Relaxed structures: B4PAsSb2

In B4PAsSb2, one As atom in 8 was replaced by N, Si or Te. All runs used one cell of 64 atoms, in which the atoms and the lattice relaxed.

N substituting for As in B4PAsSb2 (Pmm2), 1 in 8, relaxed in r2SCAN:
{"group": "Fmm2", "cell": {"a": 13.906, "b": 13.923, "c": 19.779}, "sites": [["As", "4a", 0, 0, 0.0688], ["As", "8b", 0.25, 0.25, 0.0692], ["As", "8c", 0, 0.2449, 0.5683], ["As", "8d", 0.244, 0, 0.5698], ["B", "8c", 0, 0.1052, 0.62], ["B", "8c", 0, 0.1247, 0.8737], ["B", "8c", 0, 0.1261, 0.3736], ["B", "8c", 0, 0.1275, 0.1289], ["B", "8d", 0.101, 0, 0.5214], ["B", "8d", 0.1243, 0, 0.2361], ["B", "8d", 0.1259, 0, 0.7363], ["B", "8d", 0.1281, 0, 0.01], ["B", "16e", 0.1237, 0.2473, 0.7347], ["B", "16e", 0.1251, 0.2497, 0.0107], ["B", "16e", 0.2472, 0.1237, 0.3753], ["B", "16e", 0.2497, 0.1244, 0.1288], ["N", "4a", 0, 0, 0.5709], ["P", "16e", 0.1245, 0.1205, 0.6806], ["P", "16e", 0.1248, 0.1257, 0.1828], ["Sb", "4a", 0, 0, 0.3064], ["Sb", "4a", 0, 0, 0.8055], ["Sb", "8b", 0.25, 0.25, 0.306], ["Sb", "8c", 0, 0.2493, 0.8055], ["Sb", "8d", 0.249, 0, 0.3062], ["Sb", "16e", 0.1212, 0.1225, 0.4451], ["Sb", "16e", 0.1257, 0.1253, 0.9416]]}

N substituting for As in B4PAsSb2 (Pmm2), 1 in 8, relaxed in PBEsol:
{"group": "Fmm2", "cell": {"a": 13.839, "b": 13.857, "c": 19.681}, "sites": [["As", "4a", 0, 0, 0.0689], ["As", "8b", 0.25, 0.25, 0.0695], ["As", "8c", 0, 0.2445, 0.5686], ["As", "8d", 0.2436, 0, 0.5699], ["B", "8c", 0, 0.1041, 0.6198], ["B", "8c", 0, 0.1247, 0.8736], ["B", "8c", 0, 0.1261, 0.3737], ["B", "8c", 0, 0.1277, 0.129], ["B", "8d", 0.1001, 0, 0.5224], ["B", "8d", 0.1243, 0, 0.2356], ["B", "8d", 0.1259, 0, 0.736], ["B", "8d", 0.1284, 0, 0.0103], ["B", "16e", 0.1236, 0.2471, 0.7341], ["B", "16e", 0.1251, 0.2497, 0.011], ["B", "16e", 0.2469, 0.1237, 0.3752], ["B", "16e", 0.2497, 0.1245, 0.129], ["N", "4a", 0, 0, 0.5714], ["P", "16e", 0.1242, 0.1205, 0.6803], ["P", "16e", 0.1247, 0.1258, 0.1827], ["Sb", "4a", 0, 0, 0.3063], ["Sb", "4a", 0, 0, 0.8053], ["Sb", "8b", 0.25, 0.25, 0.3057], ["Sb", "8c", 0, 0.2494, 0.8053], ["Sb", "8d", 0.249, 0, 0.306], ["Sb", "16e", 0.1211, 0.1221, 0.4455], ["Sb", "16e", 0.1257, 0.1254, 0.9416]]}

Si substituting for As in B4PAsSb2 (Pmm2), 1 in 8, relaxed in r2SCAN:
{"group": "Fmm2", "cell": {"a": 13.976, "b": 13.989, "c": 19.922}, "sites": [["As", "4a", 0, 0, 0.1811], ["As", "8b", 0.25, 0.25, 0.1808], ["As", "8c", 0, 0.2494, 0.6813], ["As", "8d", 0.249, 0, 0.6807], ["B", "8c", 0, 0.1233, 0.7376], ["B", "8c", 0, 0.125, 0.2388], ["B", "8c", 0, 0.125, 0.0137], ["B", "8c", 0, 0.125, 0.5138], ["B", "8d", 0.1226, 0, 0.6223], ["B", "8d", 0.125, 0, 0.8756], ["B", "8d", 0.125, 0, 0.3759], ["B", "8d", 0.1252, 0, 0.1214], ["B", "16e", 0.1248, 0.2498, 0.6212], ["B", "16e", 0.1251, 0.2498, 0.8762], ["B", "16e", 0.2498, 0.1249, 0.7389], ["B", "16e", 0.2499, 0.1252, 0.5137], ["P", "16e", 0.125, 0.1242, 0.5674], ["P", "16e", 0.125, 0.125, 0.0671], ["Sb", "4a", 0, 0, 0.4443], ["Sb", "4a", 0, 0, 0.944], ["Sb", "8b", 0.25, 0.25, 0.444], ["Sb", "8c", 0, 0.2499, 0.444], ["Sb", "8d", 0.2499, 0, 0.9441], ["Sb", "16e", 0.1239, 0.1251, 0.8077], ["Sb", "16e", 0.1251, 0.1252, 0.3081], ["Si", "4a", 0, 0, 0.6813]]}

Si substituting for As in B4PAsSb2 (Pmm2), 1 in 8, relaxed in PBEsol:
{"group": "Fmm2", "cell": {"a": 13.91, "b": 13.924, "c": 19.831}, "sites": [["As", "4a", 0, 0, 0.1809], ["As", "8b", 0.25, 0.25, 0.1806], ["As", "8c", 0, 0.2494, 0.6811], ["As", "8d", 0.249, 0, 0.6804], ["B", "8c", 0, 0.1235, 0.7375], ["B", "8c", 0, 0.125, 0.2385], ["B", "8c", 0, 0.125, 0.0141], ["B", "8c", 0, 0.125, 0.5143], ["B", "8d", 0.1228, 0, 0.622], ["B", "8d", 0.125, 0, 0.8756], ["B", "8d", 0.1251, 0, 0.3759], ["B", "8d", 0.1251, 0, 0.1212], ["B", "16e", 0.1248, 0.2498, 0.621], ["B", "16e", 0.1252, 0.2498, 0.8762], ["B", "16e", 0.2498, 0.1249, 0.7386], ["B", "16e", 0.2499, 0.1252, 0.5141], ["P", "16e", 0.125, 0.1242, 0.5675], ["P", "16e", 0.125, 0.125, 0.0671], ["Sb", "4a", 0, 0, 0.4445], ["Sb", "4a", 0, 0, 0.9442], ["Sb", "8b", 0.25, 0.25, 0.4443], ["Sb", "8c", 0, 0.2498, 0.4443], ["Sb", "8d", 0.2499, 0, 0.9444], ["Sb", "16e", 0.124, 0.1251, 0.8076], ["Sb", "16e", 0.1251, 0.1252, 0.308], ["Si", "4a", 0, 0, 0.6811]]}

Te substituting for As in B4PAsSb2 (Pmm2), 1 in 8, relaxed in r2SCAN:
{"group": "Fmm2", "cell": {"a": 14.078, "b": 14.098, "c": 19.839}, "sites": [["As", "4a", 0, 0, 0.0698], ["As", "8b", 0.25, 0.25, 0.0696], ["As", "8c", 0, 0.247, 0.0694], ["As", "8d", 0.2473, 0, 0.0701], ["B", "8c", 0, 0.1237, 0.1291], ["B", "8c", 0, 0.1245, 0.3737], ["B", "8c", 0, 0.1251, 0.8738], ["B", "8c", 0, 0.1348, 0.6329], ["B", "8d", 0.1238, 0, 0.0113], ["B", "8d", 0.1246, 0, 0.7359], ["B", "8d", 0.1252, 0, 0.2359], ["B", "8d", 0.1344, 0, 0.5071], ["B", "16e", 0.1252, 0.2488, 0.2365], ["B", "16e", 0.1252, 0.2498, 0.0112], ["B", "16e", 0.2488, 0.1252, 0.8732], ["B", "16e", 0.2497, 0.1255, 0.129], ["P", "16e", 0.1249, 0.1247, 0.183], ["P", "16e", 0.126, 0.1266, 0.6839], ["Sb", "4a", 0, 0, 0.3053], ["Sb", "4a", 0, 0, 0.8058], ["Sb", "8b", 0.25, 0.25, 0.3055], ["Sb", "8c", 0, 0.2498, 0.3058], ["Sb", "8d", 0.2498, 0, 0.8053], ["Sb", "16e", 0.1247, 0.1248, 0.9421], ["Sb", "16e", 0.1262, 0.1267, 0.4407], ["Te", "4a", 0, 0, 0.5695]]}

Te substituting for As in B4PAsSb2 (Pmm2), 1 in 8, relaxed in PBEsol:
{"group": "Fmm2", "cell": {"a": 14.012, "b": 14.032, "c": 19.74}, "sites": [["As", "4a", 0, 0, 0.07], ["As", "8b", 0.25, 0.25, 0.0698], ["As", "8c", 0, 0.247, 0.0696], ["As", "8d", 0.2473, 0, 0.0704], ["B", "8c", 0, 0.1238, 0.1294], ["B", "8c", 0, 0.1245, 0.3736], ["B", "8c", 0, 0.125, 0.8737], ["B", "8c", 0, 0.1346, 0.6331], ["B", "8d", 0.1238, 0, 0.0116], ["B", "8d", 0.1246, 0, 0.7354], ["B", "8d", 0.1252, 0, 0.2355], ["B", "8d", 0.1342, 0, 0.5074], ["B", "16e", 0.1252, 0.2488, 0.236], ["B", "16e", 0.1252, 0.2498, 0.0115], ["B", "16e", 0.2488, 0.1252, 0.8731], ["B", "16e", 0.2497, 0.1254, 0.1292], ["P", "16e", 0.1249, 0.1247, 0.1829], ["P", "16e", 0.1261, 0.1265, 0.6839], ["Sb", "4a", 0, 0, 0.3051], ["Sb", "4a", 0, 0, 0.8055], ["Sb", "8b", 0.25, 0.25, 0.3053], ["Sb", "8c", 0, 0.2499, 0.3055], ["Sb", "8d", 0.2498, 0, 0.8051], ["Sb", "16e", 0.1247, 0.1247, 0.9422], ["Sb", "16e", 0.1261, 0.1268, 0.4408], ["Te", "4a", 0, 0, 0.5699]]}
